Relaxed structures: Bi

Biaxial strain was applied to pure Bi in the (10-10) plane. Positive strain is tensile. The atoms and the rest of the lattice relaxed, so that the only stress is the imposed one.

Bi (R-3m), relaxed in WC (SIESTA):
{"group": "R-3m", "cell": {"a": 4.54, "c": 11.662}, "sites": [["Bi", "6c", 0, 0, 0.2371]]}

Bi (R-3m), -2% biaxial strain in the (10-10) plane, relaxed in r2SCAN (VASP):
{"group": "C2/m", "cell": {"a": 7.984, "b": 4.444, "c": 4.889, "beta": 124.37}, "sites": [["Bi", "4i", 0.2344, 0, 0.6992]]}

Bi (R-3m), -2% biaxial strain in the (10-10) plane, relaxed in PBEsol (GPAW) (doubtful: this method may have relaxed the cell to another structure than the given one):
{"group": "C2/m", "cell": {"a": 7.934, "b": 4.435, "c": 4.778, "beta": 125.47}, "sites": [["Bi", "4i", 0.241, 0.5, 0.2106]]}

Bi (R-3m), -2% biaxial strain in the (10-10) plane, relaxed in WC (SIESTA) (doubtful: this method may have relaxed the cell to another structure than the given one):
{"group": "C2/m", "cell": {"a": 7.962, "b": 4.449, "c": 4.795, "beta": 125.47}, "sites": [["Bi", "4i", 0.2412, 0.5, 0.212]]}

Bi (R-3m), -1% biaxial strain in the (10-10) plane, relaxed in r2SCAN (VASP):
{"group": "C2/m", "cell": {"a": 7.918, "b": 4.49, "c": 4.882, "beta": 123.34}, "sites": [["Bi", "4i", 0.2327, 0, 0.6971]]}

Bi (R-3m), -1% biaxial strain in the (10-10) plane, relaxed in PBEsol (GPAW):
{"group": "C2/m", "cell": {"a": 7.904, "b": 4.48, "c": 4.673, "beta": 124.85}, "sites": [["Bi", "4i", 0.2374, 0, 0.7121]]}

Bi (R-3m), -1% biaxial strain in the (10-10) plane, relaxed in WC (SIESTA):
{"group": "C2/m", "cell": {"a": 7.939, "b": 4.494, "c": 4.698, "beta": 124.99}, "sites": [["Bi", "4i", 0.2382, 0, 0.7133]]}

Bi (R-3m), +1% biaxial strain in the (10-10) plane, relaxed in r2SCAN (VASP):
{"group": "C2/m", "cell": {"a": 7.793, "b": 4.58, "c": 4.884, "beta": 121.59}, "sites": [["Bi", "4i", 0.231, 0, 0.6931]]}

Bi (R-3m), +1% biaxial strain in the (10-10) plane, relaxed in PBEsol (GPAW):
{"group": "C2/m", "cell": {"a": 7.772, "b": 4.57, "c": 4.673, "beta": 123.16}, "sites": [["Bi", "4i", 0.2362, 0, 0.708]]}

Bi (R-3m), +1% biaxial strain in the (10-10) plane, relaxed in WC (SIESTA):
{"group": "C2/m", "cell": {"a": 7.788, "b": 4.585, "c": 4.681, "beta": 122.97}, "sites": [["Bi", "4i", 0.2361, 0, 0.7095]]}

Bi (R-3m), +2% biaxial strain in the (10-10) plane, relaxed in r2SCAN (VASP):
{"group": "C2/m", "cell": {"a": 7.735, "b": 4.626, "c": 4.887, "beta": 120.72}, "sites": [["Bi", "4i", 0.2302, 0, 0.6911]]}

Bi (R-3m), +2% biaxial strain in the (10-10) plane, relaxed in PBEsol (GPAW):
{"group": "C2/m", "cell": {"a": 7.705, "b": 4.616, "c": 4.672, "beta": 122.26}, "sites": [["Bi", "4i", 0.2354, 0, 0.706]]}

Bi (R-3m), +2% biaxial strain in the (10-10) plane, relaxed in WC (SIESTA):
{"group": "C2/m", "cell": {"a": 7.719, "b": 4.631, "c": 4.68, "beta": 122.08}, "sites": [["Bi", "4i", 0.2356, 0, 0.7075]]}

Bi (R-3m), +2% biaxial strain in the (10-10) plane, other dimensions held, relaxed in r2SCAN (VASP):
{"group": "C2/m", "cell": {"a": 7.855, "b": 4.626, "c": 4.951, "beta": 121.93}, "sites": [["Bi", "4i", 0.2311, 0, 0.6896]]}

Bi (R-3m), +2% biaxial strain in the (10-10) plane, other dimensions held, relaxed in PBEsol (GPAW):
{"group": "C2/m", "cell": {"a": 7.838, "b": 4.616, "c": 4.737, "beta": 123.48}, "sites": [["Bi", "4i", 0.2365, 0, 0.7042]]}

Bi (R-3m), +2% biaxial strain in the (10-10) plane, other dimensions held, relaxed in WC (SIESTA):
{"group": "C2/m", "cell": {"a": 7.863, "b": 4.631, "c": 4.754, "beta": 123.46}, "sites": [["Bi", "4i", 0.2368, 0, 0.7053]]}
